Tetragonal Ti4TaC5 from first principles

This crystal was modelled from Zr4TaC5 (I4/mmm; itself made from ZrC by substitution) by replacing Zr by Ti.

Quantum ESPRESSO relaxed the cell in PBEsol, with GBRV 1.5 ultrasoft PBEsol pseudopotentials, cutoffs of 50 Ry for the orbitals and 400 Ry for the density, and Gaussian smearing of 0.1 eV. A copy was also relaxed with the machine-learned potential MACE-MPA-0.

Computing times, on virtual CPUs of a shared server
Method | k-points | One run
PBEsol (Quantum ESPRESSO) | 9×9×9 | 2.4 min on 8 CPUs
MS2 (VASP) | 9×9×9 | not given
MACE-MPA-0 | n/a | under 1 s on 1 CPU
One run is the wall time to compute the 10-atom cell from scratch, at fixed geometry with those k-points, plus any analysis of its bands, orbitals and charges, which differs between methods.

The density of states is a broadened average over interpolated bands, and can be 20% or more from the value at the Fermi level itself. The formation energy's elemental references include diamond-cubic C.

The crystal is tetragonal (I4/mmm). Its primitive cell in JSON:
{"lattice_angstrom": [[0.0, 0.0, 3.064], [-3.064, 0.0, 0.0], [1.532, -10.8024, 1.532]], "species": ["C", "C", "C", "C", "C", "Ti", "Ti", "Ti", "Ti", "Ta"], "fractional": [[0.7004, 0.2996, 0.5993], [0.1012, 0.8988, 0.7976], [0.5, 0.5, 0.0], [0.8988, 0.1012, 0.2024], [0.2996, 0.7004, 0.4007], [0.7991, 0.2009, 0.4018], [0.2009, 0.7991, 0.5982], [0.6029, 0.3971, 0.7942], [0.3971, 0.6029, 0.2058], [0.0, 0.0, 0.0]]}

Formation energy (eV/atom): PBEsol gives −0.909, MACE-MPA-0 gives −0.862
Volume per atom (Å³): PBEsol gives 10.14, MACE-MPA-0 gives 10.38
Bulk modulus (GPa): MACE-MPA-0 gives 291
Density of states at E_F (states/eV per atom): PBEsol gives 0.22

It has no band gap in PBEsol, and the states at the Fermi level are mainly Ti d and C p.

At 0 K, MACE-MPA-0 finds no imaginary vibration in a supercell of 40 atoms.